Trigonal Co2AgGe4 from first principles

Co2AgGe4 was modelled from Co2AgSn4 (R-3m) by replacing Sn by Ge.

Method
Our DFT code relaxed the cell in r2SCAN, with our DFT code's soft PAW datasets, plane waves to 500 eV, Gaussian smearing of 0.1 eV. A copy was also relaxed with PBEsol (our DFT code), the machine-learned potential PET-OMat-S and LDA (VASP).

Computing times, on virtual CPUs of a shared AMD EPYC server
Method | k-points | One run
r2SCAN (our DFT code) | 11×11×11 | 96 s on 1 CPU
PBEsol (our DFT code) | 11×11×11 | 54 s on 1 CPU
LDA (VASP) | 11×11×11 | not given
OFR2 (VASP) | 11×11×11 | not given
LAK (VASP) | 11×11×11 | not given
PET-OMat-S | n/a | under 1 s on 1 CPU
PBEsol+DMFT (w2dynamics) | 10×10×10 | not given
One run is the wall time to compute the 7-atom cell from scratch, at fixed geometry with those k-points, plus any analysis of its bands, orbitals and charges, which differs between methods. DMFT's k-points and times are for primitive cells, which can have fewer atoms, and one run covers its bands and all the iterations of its loop.

The properties listed below are for a state with no moment on Co. The density of states is a broadened average over interpolated bands, and can be 20% or more from the value at the Fermi level itself.

Properties
Property | r2SCAN | PBEsol | PET-OMat-S | LDA
Formation energy (eV/atom) | 0.040 | −0.125 | −0.069 | −0.160
Volume per atom (Å³) | 15.60 | 15.33 | 16.20 | 15.01
Bulk modulus (GPa) | 114 | 119 | 104 | n/a
Density of states at E_F (states/eV per atom) | 0.42 | 0.45 | n/a | 0.44
Shear modulus (GPa) | 42 | 46 | 42 | n/a
Debye temperature from elasticity (K) | 311 | 322 | 310 | n/a
Highest phonon at Γ (cm⁻¹) | n/a | 256 | 239 | n/a

It has no band gap in r2SCAN, and the states at the Fermi level are mainly Co d and Ge p. Dynamical mean-field theory (PBEsol+DMFT in w2dynamics; U = 7.3 eV and J = 0.88 eV on Co d) describes the paramagnet at 600 K. Such results depend on U and J. The paramagnet is a Fermi liquid. It has a mass enhancement of 1.2 and no large unscreened d moment.

Stability
At 0 K, PBEsol finds no imaginary vibration at the zone centre. In r2SCAN it is unstable against its elements.

Structure
The crystal is trigonal (R-3m). Its primitive cell in POSCAR format:
Co2AgGe4
1.0
1.9162 3.319 0
-1.9162 3.319 0
0 -2.2126 8.5854
Co Ag Ge
2 1 4
Direct
0.1021 0.1021 0.3063
0.8979 0.8979 0.6937
0 0 0
0.1968 0.1968 0.5903
0.8032 0.8032 0.4097
0.4007 0.4007 0.202
0.5993 0.5993 0.798